Computed properties of Cs2HgSiSe4 (I-4)

This crystal was derived from Rb2HgGeSe4 (I-4) by replacing Rb by Cs, then replacing Ge by Si.

Method
Our DFT code relaxed the cell in HSE06, with our DFT code's soft PAW datasets, plane waves to 420 eV, Gaussian smearing of 0.02 eV, and energies, forces and stresses corrected to twice the k-points along each axis by r2SCAN's change. That geometry also served for SCAN (GPAW). A copy was also relaxed with r2SCAN (our DFT code) and the machine-learned potential PET-OMAD-S.

Computing times, on virtual CPUs of a shared AMD EPYC server
Method | k-points | One run
HSE06 (our DFT code) | 3×3×3 | 96 s on 1 CPU
r2SCAN (our DFT code) | 5×5×5 | 84 s on 1 CPU
SCAN (GPAW) | 5×5×5 | not given
DD-r2SCANH (our DFT code) | 3×3×3 | 63 s on 2 CPUs
PET-OMAD-S | n/a | under 1 s on 1 CPU
One run is the wall time to compute the 8-atom cell from scratch, at fixed geometry with those k-points, plus any analysis of its bands, orbitals and charges, which differs between methods. One run of DD-r2SCANH (our DFT code) leaves out the run for its permittivity. Semilocal runs correct the energies, forces and stresses of HSE06 (our DFT code) for a coarse k-mesh, and a single run's time leaves them out.

Spin-orbit coupling is left out of the properties listed below, though the crystal holds Hg.

Structure
Tetragonal, I-4 (No. 82), with a = 7.825 Å, c = 8.957 Å
Si 2c (0, 1/2, 1/4)
Se 8g (0.214, 0.366, 0.122)
Cs 2a (0, 0, 0), 2d (1/2, 0, 1/4)
Hg 2b (0, 0, 1/2)

Si has 4 Se at 2.29 Å; Hg has 4 Se at 2.70 Å.

Properties
Property | Method and value
Band gap (eV) | HSE06 gives 2.40, r2SCAN gives 1.90, SCAN gives 1.87
Formation energy (eV/atom) | HSE06 gives −0.876, r2SCAN gives −0.920, PET-OMAD-S gives −0.778
Volume per atom (Å³) | HSE06 gives 34.28, r2SCAN gives 33.98, PET-OMAD-S gives 32.66
Bulk modulus (GPa) | PET-OMAD-S gives 22
Harmonic-mean electron mass (m_e) | r2SCAN gives 0.441
Shear modulus (GPa) | PET-OMAD-S gives 7
Debye temperature from elasticity (K) | PET-OMAD-S gives 120
Highest TO phonon at Γ (cm⁻¹) | HSE06 gives 405, r2SCAN gives 396, PET-OMAD-S gives 396

Stability
At 0 K, HSE06 finds no imaginary vibration at the zone centre, though PBEsol in our DFT code finds a vibration that is very soft or unstable.